Relaxed structures: ScZr4

In ScZr4, one Zr atom in 24 was replaced by Ti or Nb. All runs used one cell of 30 atoms, in which the atoms and the lattice relaxed.

ScZr4 (C2/m), relaxed in r2SCAN:
{"group": "C2/m", "cell": {"a": 10.171, "b": 4.516, "c": 7.199, "beta": 134.94}, "sites": [["Sc", "2a", 0, 0, 0], ["Zr", "4i", 0.0999, 0.5, 0.7999], ["Zr", "4i", 0.2001, 0, 0.6003]]}

ScZr4 (C2/m), relaxed in PBEsol:
{"group": "C2/m", "cell": {"a": 10.015, "b": 4.436, "c": 7.084, "beta": 134.93}, "sites": [["Sc", "2a", 0, 0, 0], ["Zr", "4i", 0.0993, 0.5, 0.7997], ["Zr", "4i", 0.2005, 0, 0.6014]]}

ScZr4 (C2/m), relaxed in HSE06:
{"group": "C2/m", "cell": {"a": 10.187, "b": 4.522, "c": 7.209, "beta": 134.95}, "sites": [["Sc", "2a", 0, 0, 0], ["Zr", "4i", 0.1002, 0.5, 0.7994], ["Zr", "4i", 0.1991, 0, 0.599]]}

Ti substituting for Zr in ScZr4 (C2/m), 1 in 24, relaxed in r2SCAN:
30
Lattice="3.5855 -3.5919 -6.7546 3.5855 -3.5919 6.7546 -7.172 -7.1849 0" pbc="T T T"
Zr -2.831 -8.634 -4.542
Sc -0.016 -7.21 -4.518
Zr 2.864 -5.749 -4.507
Sc -3.59 -10.769 -2.258
Zr 2.158 -7.904 -2.262
Zr 5.028 -6.455 -2.251
Zr 0.712 -5.038 -2.26
Zr -0.712 -9.347 -2.239
Zr -5.012 -7.869 -2.235
Zr -2.189 -6.458 -2.22
Zr -1.447 -11.483 0
Zr 1.457 -10.097 0
Zr -2.9 -8.575 0
Zr 4.316 -8.602 0
Sc -7.13 -7.161 0
Sc 0.006 -7.198 0
Ti -4.298 -5.754 0
Zr 2.868 -5.744 0
Zr -1.476 -4.341 0
Zr 1.421 -2.893 0
Zr -0.712 -9.347 2.239
Zr -5.012 -7.869 2.235
Zr -2.189 -6.458 2.22
Sc -3.59 -10.769 2.258
Zr 2.158 -7.904 2.262
Zr 5.028 -6.455 2.251
Zr 0.712 -5.038 2.26
Zr -2.831 -8.634 4.542
Sc -0.016 -7.21 4.518
Zr 2.864 -5.749 4.507

Ti substituting for Zr in ScZr4 (C2/m), 1 in 24, relaxed in PBEsol:
30
Lattice="3.5312 -3.5328 -6.6383 3.5312 -3.5328 6.6383 -7.0649 -7.0683 0" pbc="T T T"
Zr -2.795 -8.495 -4.462
Sc -0.016 -7.091 -4.441
Zr 2.826 -5.651 -4.427
Sc -3.536 -10.594 -2.219
Zr -0.699 -9.19 -2.204
Zr 2.119 -7.77 -2.221
Zr -4.937 -7.741 -2.196
Zr -2.149 -6.358 -2.184
Zr 4.954 -6.352 -2.214
Zr 0.695 -4.958 -2.22
Zr -1.427 -11.29 0
Zr 1.441 -9.938 0
Zr 4.242 -8.467 0
Zr -2.861 -8.442 0
Sc 0.006 -7.08 0
Sc -7.027 -7.047 0
Ti -4.23 -5.654 0
Zr 2.829 -5.646 0
Zr -1.463 -4.266 0
Zr 1.4 -2.849 0
Sc -3.536 -10.594 2.219
Zr -0.699 -9.19 2.204
Zr 2.119 -7.77 2.221
Zr -4.937 -7.741 2.196
Zr -2.149 -6.358 2.184
Zr 4.954 -6.352 2.214
Zr 0.695 -4.958 2.22
Sc -0.016 -7.091 4.441
Zr 2.826 -5.651 4.427
Zr -2.795 -8.495 4.462

Ti substituting for Zr in ScZr4 (C2/m), 1 in 24, relaxed in HSE06:
30
Lattice="3.5903 -3.5972 -6.7523 3.5903 -3.5972 6.7523 -7.2067 -7.2206 0" pbc="T T T"
Zr -2.812 -8.639 -4.578
Sc -0.03 -7.23 -4.506
Zr 2.82 -5.81 -4.523
Zr -0.727 -9.384 -2.266
Zr 2.182 -7.95 -2.273
Zr 0.721 -5.047 -2.275
Sc 3.588 -3.595 -2.261
Zr -5.035 -7.88 -2.205
Zr -2.242 -6.452 -2.212
Zr 4.997 -6.475 -2.232
Zr -1.468 -11.545 0
Zr 1.356 -10.101 0
Zr -2.929 -8.602 0
Zr 4.36 -8.548 0
Sc -7.171 -7.19 0
Sc -0.011 -7.224 0
Ti -4.39 -5.882 0
Zr 2.883 -5.747 0
Zr -1.372 -4.373 0
Zr 1.438 -2.882 0
Zr -5.035 -7.88 2.205
Zr -2.242 -6.452 2.212
Zr 4.997 -6.475 2.232
Zr -0.727 -9.384 2.266
Zr 2.182 -7.95 2.273
Zr 0.721 -5.047 2.275
Sc 3.588 -3.595 2.261
Sc -0.03 -7.23 4.506
Zr 2.82 -5.81 4.523
Zr -2.812 -8.639 4.578

Nb substituting for Zr in ScZr4 (C2/m), 1 in 24, relaxed in r2SCAN:
30
Lattice="3.5859 -3.593 -6.7503 3.5859 -3.593 6.7503 -7.1746 -7.1888 0" pbc="T T T"
Zr -2.838 -8.636 -4.524
Sc -0.014 -7.211 -4.508
Zr 2.867 -5.748 -4.502
Sc -3.587 -10.777 -2.252
Zr 2.156 -7.913 -2.258
Zr 5.03 -6.465 -2.252
Zr -0.712 -9.351 -2.237
Zr -5.017 -7.876 -2.23
Zr -2.191 -6.462 -2.223
Zr 0.709 -5.033 -2.248
Zr -1.438 -11.488 0
Zr 1.47 -10.105 0
Zr -2.9 -8.593 0
Zr 4.309 -8.624 0
Sc -7.137 -7.166 0
Sc 0 -7.2 0
Nb -4.308 -5.717 0
Zr 2.872 -5.749 0
Zr -1.487 -4.332 0
Zr 1.426 -2.896 0
Zr -0.712 -9.351 2.237
Zr -5.017 -7.876 2.23
Zr -2.191 -6.462 2.223
Zr 0.709 -5.033 2.248
Sc -3.587 -10.777 2.252
Zr 2.156 -7.913 2.258
Zr 5.03 -6.465 2.252
Zr -2.838 -8.636 4.524
Sc -0.014 -7.211 4.508
Zr 2.867 -5.748 4.502

Nb substituting for Zr in ScZr4 (C2/m), 1 in 24, relaxed in PBEsol:
30
Lattice="3.5304 -3.5337 -6.6381 3.5304 -3.5337 6.6381 -7.0655 -7.0721 0" pbc="T T T"
Zr -2.801 -8.496 -4.446
Sc -0.014 -7.092 -4.432
Zr 2.825 -5.65 -4.428
Sc -3.535 -10.602 -2.215
Zr -0.698 -9.196 -2.2
Zr 2.116 -7.778 -2.219
Zr -4.942 -7.747 -2.193
Zr -2.148 -6.362 -2.189
Zr 4.954 -6.359 -2.217
Zr 0.692 -4.954 -2.211
Zr -1.421 -11.295 0
Zr 1.449 -9.94 0
Zr -2.86 -8.459 0
Zr 4.24 -8.479 0
Sc -7.03 -7.051 0
Sc 0.002 -7.084 0
Zr 2.831 -5.652 0
Nb -4.24 -5.626 0
Zr -1.47 -4.256 0
Zr 1.4 -2.853 0
Sc -3.535 -10.602 2.215
Zr -0.698 -9.196 2.2
Zr 2.116 -7.778 2.219
Zr -4.942 -7.747 2.193
Zr -2.148 -6.362 2.189
Zr 4.954 -6.359 2.217
Zr 0.692 -4.954 2.211
Zr -2.801 -8.496 4.446
Sc -0.014 -7.092 4.432
Zr 2.825 -5.65 4.428

Nb substituting for Zr in ScZr4 (C2/m), 1 in 24, relaxed in HSE06:
30
Lattice="3.5902 -3.5957 -6.759 3.5902 -3.5957 6.759 -7.1875 -7.1986 0" pbc="T T T"
Zr -2.842 -8.651 -4.539
Sc -0.018 -7.217 -4.517
Zr 2.872 -5.757 -4.499
Sc -3.593 -10.795 -2.252
Zr -0.722 -9.37 -2.252
Zr 2.165 -7.921 -2.263
Zr 5.031 -6.473 -2.255
Zr -5.024 -7.886 -2.24
Zr -2.22 -6.461 -2.216
Zr 0.719 -5.026 -2.244
Zr -1.426 -11.505 0
Zr 1.466 -10.119 0
Zr -2.899 -8.595 0
Zr 4.302 -8.643 0
Sc -7.148 -7.175 0
Sc -0.012 -7.201 0
Zr 2.866 -5.76 0
Nb -4.317 -5.704 0
Zr -1.482 -4.336 0
Zr 1.436 -2.905 0
Zr -5.024 -7.886 2.24
Zr -2.22 -6.461 2.216
Zr 0.719 -5.026 2.244
Sc -3.593 -10.795 2.252
Zr -0.722 -9.37 2.252
Zr 2.165 -7.921 2.263
Zr 5.031 -6.473 2.255
Zr -2.842 -8.651 4.539
Sc -0.018 -7.217 4.517
Zr 2.872 -5.757 4.499
